Relaxed structures: Cr3GaC2

One point defect at a time was put into Cr3GaC2: C vacancy; Cr vacancy (6-fold site); Ga-on-Cr antisite (6-fold site). The perfect cell has 48 atoms. Its lattice was held, and the atoms relaxed.

Cr3GaC2 (P63/mmc), spin-polarized, relaxed in r2SCAN+rVV10:
{"group": "P6_3/mmc", "cell": {"a": 2.964, "c": 16.841}, "sites": [["C", "4f", "1/3", "2/3", 0.0711], ["Cr", "2a", 0, 0, 0], ["Cr", "4f", "1/3", "2/3", 0.626], ["Ga", "2b", 0, 0, 0.25]]}

A neutral C vacancy in Cr3GaC2 (P63/mmc), 48-atom cell, spin-polarized, relaxed in r2SCAN:
{"group": "P3m1", "cell": {"a": 5.944, "c": 16.898}, "sites": [["C", "1a", 0, 0, 0.9294], ["C", "1c", "2/3", "1/3", 0.0712], ["C", "1c", "2/3", "1/3", 0.4281], ["C", "3d", 0.0001, 0.5, 0.9292], ["C", "3d", 0.1654, 0.3307, 0.4306], ["C", "3d", 0.1668, 0.3335, 0.0712], ["C", "3d", 0.5008, 0.0017, 0.5702], ["Cr", "1a", 0, 0, 0.1258], ["Cr", "1a", 0, 0, 0.3768], ["Cr", "1b", "1/3", "2/3", 0.0006], ["Cr", "1b", "1/3", "2/3", 0.5006], ["Cr", "1c", "2/3", "1/3", 0.6253], ["Cr", "1c", "2/3", "1/3", 0.8742], ["Cr", "3d", 0.004, 0.502, 0.3722], ["Cr", "3d", 0.1666, 0.3332, 0.8751], ["Cr", "3d", 0.1676, 0.3352, 0.6284], ["Cr", "3d", 0.3338, 0.1669, 0.0003], ["Cr", "3d", 0.3469, 0.1734, 0.4958], ["Cr", "3d", 0.5, 0.0001, 0.1258], ["Ga", "1b", "1/3", "2/3", 0.2491], ["Ga", "1b", "1/3", "2/3", 0.7511], ["Ga", "3d", 0.3305, 0.1653, 0.2501], ["Ga", "3d", 0.3318, 0.1659, 0.7502]]}

A neutral C vacancy in Cr3GaC2 (P63/mmc), 48-atom cell, spin-polarized, relaxed in PBEsol:
{"group": "P3m1", "cell": {"a": 5.722, "c": 16.984}, "sites": [["C", "1a", 0, 0, 0.9284], ["C", "1c", "2/3", "1/3", 0.0702], ["C", "1c", "2/3", "1/3", 0.4334], ["C", "3d", 0.0003, 0.5002, 0.9289], ["C", "3d", 0.0011, 0.5005, 0.572], ["C", "3d", 0.1662, 0.3324, 0.4318], ["C", "3d", 0.1667, 0.3334, 0.0702], ["Cr", "1a", 0, 0, 0.1274], ["Cr", "1a", 0, 0, 0.3743], ["Cr", "1b", "1/3", "2/3", 0.5047], ["Cr", "1b", "1/3", "2/3", 0.9996], ["Cr", "1c", "2/3", "1/3", 0.6273], ["Cr", "1c", "2/3", "1/3", 0.8712], ["Cr", "3d", 0.0001, 0.5, 0.1277], ["Cr", "3d", 0.0017, 0.5009, 0.3725], ["Cr", "3d", 0.1552, 0.3104, 0.6258], ["Cr", "3d", 0.1671, 0.3342, 0.8707], ["Cr", "3d", 0.3318, 0.1659, 0.5002], ["Cr", "3d", 0.3333, 0.1667, 0.9993], ["Ga", "1b", "1/3", "2/3", 0.2509], ["Ga", "1b", "1/3", "2/3", 0.7453], ["Ga", "3d", 0.3318, 0.1659, 0.7491], ["Ga", "3d", 0.3327, 0.1664, 0.2508]]}

A neutral C vacancy in Cr3GaC2 (P63/mmc), 48-atom cell, spin-polarized, relaxed in r2SCAN+rVV10:
{"group": "P3m1", "cell": {"a": 5.928, "c": 16.841}, "sites": [["C", "1a", 0, 0, 0.9293], ["C", "1c", "2/3", "1/3", 0.0713], ["C", "1c", "2/3", "1/3", 0.4282], ["C", "3d", 0.0001, 0.5001, 0.9291], ["C", "3d", 0.1654, 0.3308, 0.4306], ["C", "3d", 0.1668, 0.3335, 0.0713], ["C", "3d", 0.5008, 0.0016, 0.5704], ["Cr", "1a", 0, 0, 0.1261], ["Cr", "1a", 0, 0, 0.3763], ["Cr", "1b", "1/3", "2/3", 0.0006], ["Cr", "1b", "1/3", "2/3", 0.5007], ["Cr", "1c", "2/3", "1/3", 0.6256], ["Cr", "1c", "2/3", "1/3", 0.8738], ["Cr", "3d", 0.0039, 0.502, 0.372], ["Cr", "3d", 0.1666, 0.3333, 0.8747], ["Cr", "3d", 0.1672, 0.3344, 0.6286], ["Cr", "3d", 0.3338, 0.1669, 0.0003], ["Cr", "3d", 0.3462, 0.1731, 0.4959], ["Cr", "3d", 0.5001, 0.0001, 0.1261], ["Ga", "1b", "1/3", "2/3", 0.2491], ["Ga", "1b", "1/3", "2/3", 0.751], ["Ga", "3d", 0.3306, 0.1653, 0.2501], ["Ga", "3d", 0.3318, 0.1659, 0.7502]]}

A neutral Cr vacancy (6-fold site) in Cr3GaC2 (P63/mmc), 48-atom cell, spin-polarized, relaxed in r2SCAN:
{"group": "P-3m1", "cell": {"a": 5.944, "c": 16.898}, "sites": [["C", "2d", "1/3", "2/3", 0.0704], ["C", "2d", "1/3", "2/3", 0.4293], ["C", "6i", 0.1666, 0.3332, 0.5712], ["C", "6i", 0.1713, 0.3427, 0.9273], ["Cr", "1b", 0, 0, 0.5], ["Cr", "2d", "1/3", "2/3", 0.626], ["Cr", "2d", "1/3", "2/3", 0.8698], ["Cr", "3e", 0, 0.5, 0], ["Cr", "3f", 0, 0.5, 0.5], ["Cr", "6i", 0.1638, 0.3277, 0.1233], ["Cr", "6i", 0.167, 0.334, 0.3744], ["Ga", "2c", 0, 0, 0.2484], ["Ga", "6i", 0.0044, 0.5022, 0.2499]]}

A neutral Cr vacancy (6-fold site) in Cr3GaC2 (P63/mmc), 48-atom cell, spin-polarized, relaxed in PBEsol:
{"group": "P-3m1", "cell": {"a": 5.722, "c": 16.984}, "sites": [["C", "2d", "1/3", "2/3", 0.0699], ["C", "2d", "1/3", "2/3", 0.4293], ["C", "6i", 0.1657, 0.3314, 0.9315], ["C", "6i", 0.1666, 0.3333, 0.5707], ["Cr", "1b", 0, 0, 0.5], ["Cr", "2d", "1/3", "2/3", 0.6281], ["Cr", "2d", "1/3", "2/3", 0.8723], ["Cr", "3e", 0, 0.5, 0], ["Cr", "3f", 0, 0.5, 0.5], ["Cr", "6i", 0.1636, 0.3273, 0.1257], ["Cr", "6i", 0.1666, 0.3333, 0.3716], ["Ga", "2c", 0, 0, 0.2484], ["Ga", "6i", 0.0002, 0.5001, 0.2487]]}

A neutral Cr vacancy (6-fold site) in Cr3GaC2 (P63/mmc), 48-atom cell, spin-polarized, relaxed in r2SCAN+rVV10:
{"group": "P-3m1", "cell": {"a": 5.928, "c": 16.841}, "sites": [["C", "2d", "1/3", "2/3", 0.0704], ["C", "2d", "1/3", "2/3", 0.4293], ["C", "6i", 0.1666, 0.3332, 0.5712], ["C", "6i", 0.1711, 0.3422, 0.9273], ["Cr", "1b", 0, 0, 0.5], ["Cr", "2d", "1/3", "2/3", 0.6264], ["Cr", "2d", "1/3", "2/3", 0.869], ["Cr", "3e", 0, 0.5, 0], ["Cr", "3f", 0, 0.5, 0.5], ["Cr", "6i", 0.1638, 0.3276, 0.1236], ["Cr", "6i", 0.167, 0.334, 0.374], ["Ga", "2c", 0, 0, 0.2484], ["Ga", "6i", 0.0048, 0.5024, 0.2499]]}

A neutral Ga-on-Cr antisite (6-fold site) in Cr3GaC2 (P63/mmc), 48-atom cell, spin-polarized, relaxed in r2SCAN:
{"group": "P-3m1", "cell": {"a": 5.944, "c": 16.898}, "sites": [["C", "2d", "1/3", "2/3", 0.0718], ["C", "2d", "1/3", "2/3", 0.4296], ["C", "6i", 0.1666, 0.3333, 0.5707], ["C", "6i", 0.1703, 0.3406, 0.9252], ["Cr", "1b", 0, 0, 0.5], ["Cr", "2d", "1/3", "2/3", 0.625], ["Cr", "2d", "1/3", "2/3", 0.8668], ["Cr", "3e", 0, 0.5, 0], ["Cr", "3f", 0, 0.5, 0.5], ["Cr", "6i", 0.1668, 0.3337, 0.3751], ["Cr", "6i", 0.167, 0.3341, 0.1288], ["Ga", "1a", 0, 0, 0], ["Ga", "2c", 0, 0, 0.2514], ["Ga", "6i", 0.0034, 0.5017, 0.2525]]}

A neutral Ga-on-Cr antisite (6-fold site) in Cr3GaC2 (P63/mmc), 48-atom cell, spin-polarized, relaxed in PBEsol:
{"group": "P-3m1", "cell": {"a": 5.722, "c": 16.984}, "sites": [["C", "2d", "1/3", "2/3", 0.0701], ["C", "2d", "1/3", "2/3", 0.4297], ["C", "6i", 0.1666, 0.3333, 0.5702], ["C", "6i", 0.1696, 0.3392, 0.9273], ["Cr", "1b", 0, 0, 0.5], ["Cr", "2d", "1/3", "2/3", 0.6273], ["Cr", "2d", "1/3", "2/3", 0.8692], ["Cr", "3e", 0, 0.5, 0], ["Cr", "3f", 0, 0.5, 0.5], ["Cr", "6i", 0.1666, 0.3332, 0.3725], ["Cr", "6i", 0.1683, 0.3366, 0.1295], ["Ga", "1a", 0, 0, 0], ["Ga", "2c", 0, 0, 0.2508], ["Ga", "6i", 0.0008, 0.5004, 0.2513]]}

A neutral Ga-on-Cr antisite (6-fold site) in Cr3GaC2 (P63/mmc), 48-atom cell, spin-polarized, relaxed in r2SCAN+rVV10:
{"group": "P-3m1", "cell": {"a": 5.928, "c": 16.841}, "sites": [["C", "2d", "1/3", "2/3", 0.0718], ["C", "2d", "1/3", "2/3", 0.4296], ["C", "6i", 0.1666, 0.3333, 0.5708], ["C", "6i", 0.1703, 0.3407, 0.9252], ["Cr", "1b", 0, 0, 0.5], ["Cr", "2d", "1/3", "2/3", 0.6254], ["Cr", "2d", "1/3", "2/3", 0.8664], ["Cr", "3e", 0, 0.5, 0], ["Cr", "3f", 0, 0.5, 0.5], ["Cr", "6i", 0.1668, 0.3337, 0.3748], ["Cr", "6i", 0.1671, 0.3341, 0.1291], ["Ga", "1a", 0, 0, 0], ["Ga", "2c", 0, 0, 0.2513], ["Ga", "6i", 0.0037, 0.5018, 0.2525]]}
